Computed properties of Ba5SeS3Te (Cm)

This crystal was derived from Sr5Se4Te (I4/m) by replacing Sr by Ba, then replacing 75% of the Se by S in an ordered pattern.

HSE06: hybrid DFT (VASP), gave the structure
r2SCAN: meta-GGA DFT (VASP), relaxed for itself
PET-OMAD-S: machine-learned potential, relaxed for itself
TASK: meta-GGA DFT (GPAW), at the HSE06 geometry

Computing times, on virtual CPUs of a shared Intel Xeon server
Method | k-points | One run
HSE06 (VASP) | 2×2×2 | not given
r2SCAN (VASP) | 4×4×4 | not given
TASK (GPAW) | 4×4×4 | 6.3 min on 4 CPUs
PBE0 (VASP) | 2×2×2 | not given
PET-OMAD-S | n/a | under 1 s on 1 CPU
One run is the wall time to compute the 10-atom cell from scratch, at fixed geometry with those k-points, plus any analysis of its bands, orbitals and charges, which differs between methods. Semilocal runs correct the energies, forces and stresses of HSE06 (VASP) for a coarse k-mesh, and a single run's time leaves them out.

Spin-orbit coupling is left out of the properties listed below, though the crystal holds Te. The formation energy's elemental references include the S8 molecule. TASK is a meta-GGA for band gaps, whose exchange depends strongly on the kinetic energy density, with LDA correlation. The HSE06 k-mesh is coarse, which can put its gap about 0.1 eV off.

Monoclinic, Cm (No. 8), with a = 14.673 Å, b = 6.615 Å, c = 10.389 Å, β = 134.9°
S 2a (0.1027, 0, 0.8000), 2a (0.3010, 0, 0.4052), 2a (0.6989, 0, 0.5965)
Se 2a (0.8957, 0, 0.1969)
Ba 2a (0.0033, 0, 0.9986), 2a (0.1916, 0, 0.5856), 2a (0.8115, 0, 0.4254), 2a (0.6028, 0, 0.7860), 2a (0.3905, 0, 0.2037)
Te 2a (0.5020, 0, 0.0022)

Property | HSE06 | r2SCAN | PET-OMAD-S | TASK
Band gap (eV) | 2.73 | 2.27 | n/a | 3.28
Formation energy (eV/atom) | −2.216 | −2.328 | −1.995 | n/a
Volume per atom (Å³) | 35.72 | 36.00 | 34.58 | n/a
Bulk modulus (GPa) | n/a | n/a | 40 | n/a

In HSE06 the gap is nearly direct; the conduction edge is mainly Ba d.

At 0 K, PET-OMAD-S finds no imaginary vibration in a supercell of 80 atoms.